Crystal record: Ba2FeVO6 (Pmm2)

The starting structure is that of BaTiO3 (P4mm), with Ti replaced by equal parts of Fe and V in one ordered arrangement.

Method
We optimised the atoms and lattice with plane-wave PBEsol in GPAW, keeping the symmetry. For comparison we relaxed it with the machine-learned potential MACE-MPA-0.

Computing times, on virtual CPUs of a shared server
Method | k-points | One run
PBEsol (GPAW) | 8×4×8 | 4.2 min on 8 CPUs
MACE-MPA-0 | n/a | under 1 s on 1 CPU
One run is the wall time to compute the 10-atom cell from scratch, at fixed geometry with those k-points, plus any analysis of its bands, orbitals and charges, which differs between methods.

A machine-learned potential finds that this structure, once disturbed, distorts and gains at least 18 meV per atom. The density of states is a broadened average over interpolated bands, and can be 20% or more from the value at the Fermi level itself. PBEsol often misses the gap of magnetic compounds like this one. The spins were started parallel, and another order may lie lower.

Structure
data_Ba2FeVO6
_symmetry_space_group_name_H-M 'Pmm2'
_symmetry_Int_Tables_number 25
_cell_length_a 3.878
_cell_length_b 8.051
_cell_length_c 3.983
_cell_angle_alpha 90
_cell_angle_beta 90
_cell_angle_gamma 90
loop_
_atom_site_label
_atom_site_fract_x
_atom_site_fract_y
_atom_site_fract_z
O1 0.5 0 0.9277
O2 0 0.2719 0.9404
O3 0 0 0.4308
O4 0.5 0.5 0.9308
O5 0 0.5 0.4528
V1 0 0.5 0.8841
Fe1 0 0 0.9291
Ba1 0.5 0.2412 0.4219

Stability
At 0 K, MACE-MPA-0 finds it unstable, with imaginary vibration at the zone centre (down to 310i cm⁻¹).

Properties
Property | PBEsol | MACE-MPA-0
Formation energy (eV/atom) | −2.397 | n/a
Spin moment per atom (μB) | 0.38 | n/a
Volume per atom (Å³) | 12.43 | 13.55
Density of states at E_F (states/eV per atom) | 0.28 | n/a

It has no band gap in PBEsol, and the states at the Fermi level are mainly Fe d and V d.